Relaxed structures: LiSc2NbN4

One point defect at a time was put into LiSc2NbN4: Li vacancy; Sc-on-Li antisite; N vacancy (next to 2 Li, 2 Nb and 2 Sc). The perfect cell has 32 atoms. Its lattice was held, and the atoms relaxed.

LiSc2NbN4 (Fmm2), relaxed in r2SCAN+D3(BJ)-ATM:
{"group": "Fmm2", "cell": {"a": 6.2, "b": 9.016, "c": 6.204}, "sites": [["Li", "4a", 0, 0, 0.0005], ["N", "8c", 0, 0.2288, 0.4983], ["N", "8d", 0.2415, 0, 0.7378], ["Nb", "4a", 0, 0, 0.532], ["Sc", "8b", 0.25, 0.25, 0.2518]]}

A neutral Li vacancy in LiSc2NbN4 (Fmm2), 32-atom cell, spin-polarized, relaxed in r2SCAN:
{"group": "Imm2", "cell": {"a": 6.215, "b": 9.043, "c": 12.442}, "sites": [["Li", "2a", 0, 0, 0.5005], ["Li", "2b", 0, 0.5, 0.2486], ["Li", "2b", 0, 0.5, 0.7543], ["N", "4c", 0.2329, 0.5, 0.6222], ["N", "4c", 0.2405, 0, 0.3693], ["N", "4c", 0.2422, 0.5, 0.1191], ["N", "4c", 0.2461, 0, 0.8658], ["N", "4d", 0, 0.2278, 0.2481], ["N", "4d", 0, 0.2284, 0.7494], ["N", "4d", 0, 0.272, 0.4986], ["N", "4d", 0, 0.2752, 0.9986], ["Nb", "2a", 0, 0, 0.267], ["Nb", "2a", 0, 0, 0.7662], ["Nb", "2b", 0, 0.5, 0.0165], ["Nb", "2b", 0, 0.5, 0.5144], ["Sc", "8e", 0.2484, 0.2475, 0.8764], ["Sc", "8e", 0.2487, 0.249, 0.1254]]}

A neutral Li vacancy in LiSc2NbN4 (Fmm2), 32-atom cell, spin-polarized, relaxed in PBEsol:
{"group": "Imm2", "cell": {"a": 6.168, "b": 8.973, "c": 12.335}, "sites": [["Li", "2a", 0, 0, 0.5], ["Li", "2b", 0, 0.5, 0.2477], ["Li", "2b", 0, 0.5, 0.752], ["N", "4c", 0.2367, 0.5, 0.6228], ["N", "4c", 0.242, 0, 0.3705], ["N", "4c", 0.2441, 0.5, 0.12], ["N", "4c", 0.2473, 0, 0.8665], ["N", "4d", 0, 0.2293, 0.2487], ["N", "4d", 0, 0.23, 0.7498], ["N", "4d", 0, 0.2708, 0.4994], ["N", "4d", 0, 0.2738, 0.9989], ["Nb", "2a", 0, 0, 0.2645], ["Nb", "2a", 0, 0, 0.7635], ["Nb", "2b", 0, 0.5, 0.0144], ["Nb", "2b", 0, 0.5, 0.514], ["Sc", "8e", 0.2484, 0.2478, 0.8765], ["Sc", "8e", 0.2485, 0.248, 0.1254]]}

A neutral Li vacancy in LiSc2NbN4 (Fmm2), 32-atom cell, spin-polarized, relaxed in r2SCAN+D3(BJ)-ATM:
{"group": "Imm2", "cell": {"a": 6.2, "b": 9.016, "c": 12.408}, "sites": [["Li", "2a", 0, 0, 0.5006], ["Li", "2b", 0, 0.5, 0.2485], ["Li", "2b", 0, 0.5, 0.7548], ["N", "4c", 0.2333, 0.5, 0.6221], ["N", "4c", 0.2413, 0, 0.3692], ["N", "4c", 0.2426, 0.5, 0.1191], ["N", "4c", 0.2468, 0, 0.8663], ["N", "4d", 0, 0.2283, 0.2482], ["N", "4d", 0, 0.2288, 0.7495], ["N", "4d", 0, 0.2714, 0.4986], ["N", "4d", 0, 0.2745, 0.999], ["Nb", "2a", 0, 0, 0.2665], ["Nb", "2a", 0, 0, 0.7661], ["Nb", "2b", 0, 0.5, 0.0158], ["Nb", "2b", 0, 0.5, 0.5133], ["Sc", "8e", 0.2486, 0.2476, 0.8764], ["Sc", "8e", 0.2488, 0.2494, 0.1254]]}

A neutral Sc-on-Li antisite in LiSc2NbN4 (Fmm2), 32-atom cell, relaxed in r2SCAN:
32
Lattice="-6.2153 0 0 3.1077 4.5217 6.221 3.1077 4.5217 -6.221" pbc="T T T"
N -1.549 4.522 -4.714
N 1.549 4.522 -4.714
N -3.108 2.446 -3.111
Li 0 4.522 -3.145
N 3.108 6.597 -3.111
Nb 3.108 4.522 -2.955
Sc -4.652 2.258 -1.573
Sc -1.563 2.258 -1.573
N -1.569 4.522 -1.56
N 1.569 4.522 -1.56
Sc 1.563 6.786 -1.573
Sc 4.652 6.786 -1.573
N -3.108 2.084 -0.007
N 0 2.359 -0.006
Nb 0 4.522 -0.002
Li 3.108 4.522 -0.006
N 0 6.685 -0.006
N 3.108 6.96 -0.007
N -1.567 4.522 1.546
N 1.567 4.522 1.546
Sc -4.652 2.258 1.56
Sc -1.563 2.258 1.56
Sc 1.563 6.786 1.56
Sc 4.652 6.786 1.56
Nb 3.108 4.522 2.947
N -3.108 2.446 3.097
Li 0 4.522 3.133
N 3.108 6.598 3.097
N -1.551 4.522 4.699
N 1.551 4.522 4.699
Nb 0 4.522 6.216
Sc 3.108 4.522 6.214

A neutral Sc-on-Li antisite in LiSc2NbN4 (Fmm2), 32-atom cell, relaxed in PBEsol:
32
Lattice="-6.1681 0 0 3.0841 4.4866 6.1675 3.0841 4.4866 -6.1675" pbc="T T T"
N -1.547 4.487 -4.658
N 1.547 4.487 -4.658
N -3.084 2.413 -3.083
Li 0 4.487 -3.106
N 3.084 6.561 -3.083
Nb 3.084 4.487 -2.994
Sc -4.615 2.257 -1.56
Sc -1.553 2.257 -1.56
Sc 1.553 6.716 -1.56
Sc 4.615 6.716 -1.56
N -1.547 4.487 -1.547
N 1.547 4.487 -1.547
N -3.084 2.076 -0.007
N 0 2.338 -0.006
Nb 0 4.487 -0.005
Li 3.084 4.487 -0.006
N 0 6.636 -0.006
N 3.084 6.897 -0.007
Sc -4.615 2.257 1.547
Sc -1.553 2.257 1.547
N -1.546 4.487 1.534
N 1.546 4.487 1.534
Sc 1.553 6.717 1.547
Sc 4.615 6.717 1.547
Nb 3.084 4.487 2.983
N -3.084 2.413 3.069
Li 0 4.487 3.093
N 3.084 6.561 3.069
N -1.548 4.487 4.645
N 1.548 4.487 4.645
Nb 0 4.487 6.162
Sc 3.084 4.487 6.161

A neutral Sc-on-Li antisite in LiSc2NbN4 (Fmm2), 32-atom cell, relaxed in r2SCAN+D3(BJ)-ATM:
32
Lattice="-6.1997 0 0 3.0999 4.5081 6.204 3.0999 4.5081 -6.204" pbc="T T T"
N -1.546 4.508 -4.697
N 1.546 4.508 -4.697
N -3.1 2.433 -3.102
Li 0 4.508 -3.134
N 3.1 6.583 -3.102
Nb 3.1 4.508 -2.959
Sc -4.64 2.255 -1.569
Sc -1.56 2.255 -1.569
N -1.563 4.508 -1.557
N 1.563 4.508 -1.557
Sc 1.56 6.762 -1.569
Sc 4.64 6.762 -1.569
N -3.1 2.081 -0.007
N 0 2.349 -0.006
Nb 0 4.508 -0.002
Li 3.1 4.508 -0.006
N 0 6.667 -0.006
N 3.1 6.935 -0.007
N -1.561 4.508 1.542
N 1.561 4.508 1.542
Sc -4.64 2.254 1.557
Sc -1.56 2.254 1.557
Sc 1.56 6.762 1.557
Sc 4.64 6.762 1.557
Nb 3.1 4.508 2.951
N -3.1 2.432 3.089
Li 0 4.508 3.122
N 3.1 6.584 3.089
N -1.548 4.508 4.682
N 1.548 4.508 4.682
Nb 0 4.508 6.199
Sc 3.1 4.508 6.197

A neutral N vacancy (next to 2 Li, 2 Nb and 2 Sc) in LiSc2NbN4 (Fmm2), 32-atom cell, spin-polarized, relaxed in r2SCAN:
{"group": "C2/m", "cell": {"a": 13.908, "b": 9.043, "c": 6.215, "beta": 116.54}, "sites": [["Li", "4i", 0.1228, 0.5, 0.8768], ["Li", "4i", 0.1309, 0, 0.3866], ["N", "2b", 0, 0.5, 0], ["N", "2c", 0, 0, 0.5], ["N", "2d", 0, 0.5, 0.5], ["N", "4i", 0.2474, 0.5, 0.7545], ["N", "4i", 0.2485, 0, 0.7472], ["N", "8j", 0.1234, 0.2255, 0.8769], ["N", "8j", 0.125, 0.2713, 0.3742], ["Nb", "4i", 0.1204, 0.5, 0.3938], ["Nb", "4i", 0.1413, 0, 0.858], ["Sc", "4g", 0, 0.2679, 0], ["Sc", "4h", 0, 0.2394, 0.5], ["Sc", "8j", 0.2471, 0.2416, 0.2486]]}

A neutral N vacancy (next to 2 Li, 2 Nb and 2 Sc) in LiSc2NbN4 (Fmm2), 32-atom cell, spin-polarized, relaxed in PBEsol:
31
Lattice="-6.1681 0 0 3.0841 4.4866 6.1675 3.0841 4.4866 -6.1675" pbc="T T T"
N 1.543 4.487 -4.635
N -3.062 2.454 -3.113
N 3.106 6.519 -3.113
Li 0.032 4.487 -3.023
Nb 2.874 4.487 -2.904
Sc -1.533 2.315 -1.586
N 1.526 4.487 -1.558
Sc -1.533 6.658 -1.586
Sc -4.632 2.172 -1.515
N -1.581 4.487 -1.525
Sc 1.536 6.801 -1.515
N -3.103 2.033 0.012
N 0.008 2.421 -0.007
Nb -0.131 4.487 0.031
Li 3.068 4.487 0.02
N 0.008 6.552 -0.007
N 3.065 6.94 0.012
Sc -1.541 2.171 1.533
Sc 1.543 2.4 1.533
N -1.541 4.487 1.533
N 1.542 4.487 1.532
Sc 1.543 6.573 1.533
Sc 4.627 6.802 1.533
Nb -2.95 4.487 3.038
Li 0.019 4.487 3.046
N -3.089 2.421 3.073
N 3.079 6.552 3.073
N -1.5 4.487 4.59
N 1.561 4.487 4.624
Nb 0.213 4.487 5.971
Li 3.055 4.487 6.09

A neutral N vacancy (next to 2 Li, 2 Nb and 2 Sc) in LiSc2NbN4 (Fmm2), 32-atom cell, spin-polarized, relaxed in r2SCAN+D3(BJ)-ATM:
{"group": "C2/m", "cell": {"a": 13.871, "b": 9.016, "c": 6.2, "beta": 116.55}, "sites": [["Li", "4i", 0.1228, 0.5, 0.8765], ["Li", "4i", 0.1309, 0, 0.3866], ["N", "2b", 0, 0.5, 0], ["N", "2c", 0, 0, 0.5], ["N", "2d", 0, 0.5, 0.5], ["N", "4i", 0.2477, 0.5, 0.7548], ["N", "4i", 0.2488, 0, 0.7474], ["N", "8j", 0.1234, 0.226, 0.8769], ["N", "8j", 0.1249, 0.2706, 0.3741], ["Nb", "4i", 0.1204, 0.5, 0.3925], ["Nb", "4i", 0.1412, 0, 0.8584], ["Sc", "4g", 0, 0.2673, 0], ["Sc", "4h", 0, 0.2398, 0.5], ["Sc", "8j", 0.2471, 0.2416, 0.2487]]}
